Relaxed structures: TaNbO5

One point defect at a time was put into TaNbO5: O vacancy (site 4 of 5); O vacancy (site 5 of 5); Ta vacancy. The perfect cell has 28 atoms. Its lattice was held, and the atoms relaxed.

A neutral O vacancy (site 4 of 5) in TaNbO5 (Pm), 28-atom cell, relaxed in PBEsol (VASP):
27
Lattice="0 -7.712 0 1.9949 -3.856 6.5025 -7.6805 3.856 0.0313" pbc="T T T"
O -0.949 -3.856 0.891
O -4.805 0 0.858
O -0.967 0 0.866
O -3.044 -5.767 1.318
Ta -6.747 -3.856 1.34
Ta -2.854 -3.856 1.304
O -3.044 -1.945 1.318
Ta -2.898 0 1.327
O -6.58 -1.945 1.377
Ta -6.691 0 1.352
O -6.58 1.945 1.377
O -2.704 -7.712 3.224
O -2.895 -3.856 3.24
O -6.63 -3.856 3.282
O 0.97 -3.856 3.258
Nb -2.816 -7.712 5.138
Nb 1.029 -7.712 5.116
Nb -2.827 -3.856 5.112
Nb 1.027 -3.856 5.134
O -2.828 -5.789 5.242
O -2.828 -1.922 5.242
O 1.044 -9.642 5.267
O 1.044 -5.782 5.267
O -0.9 -3.856 5.65
O -4.704 -7.712 5.719
O -0.891 -7.712 5.677
O -4.732 -3.856 5.71

A neutral O vacancy (site 5 of 5) in TaNbO5 (Pm), 28-atom cell, spin-polarized, relaxed in PBEsol (VASP):
27
Lattice="0 -7.712 0 1.9949 -3.856 6.5025 -7.6805 3.856 0.0313" pbc="T T T"
O -0.957 0 0.7
O -4.782 -3.856 0.879
O -0.926 -3.856 0.876
Ta -6.702 -3.856 1.022
O -4.774 0 1.082
O -2.814 -5.781 1.325
O -2.814 -1.931 1.325
Ta -2.832 0 1.344
Ta -2.906 -3.856 1.396
Ta -6.653 0 1.45
O -6.708 -2.023 1.596
O -6.708 2.023 1.596
O -2.567 -7.712 3.229
O -2.978 -3.856 3.286
O 0.59 -3.856 3.252
O 1.054 -9.555 4.895
O 1.054 -5.869 4.895
Nb -2.696 -7.712 5.087
Nb 0.921 -3.856 5.063
O -2.836 -5.79 5.196
Nb -2.841 -3.856 5.161
O -2.836 -1.922 5.196
Nb 1.059 -7.712 5.401
O -4.731 -7.712 5.607
O -0.89 -7.712 5.731
O -0.934 -3.856 5.69
O -4.669 -3.856 5.912
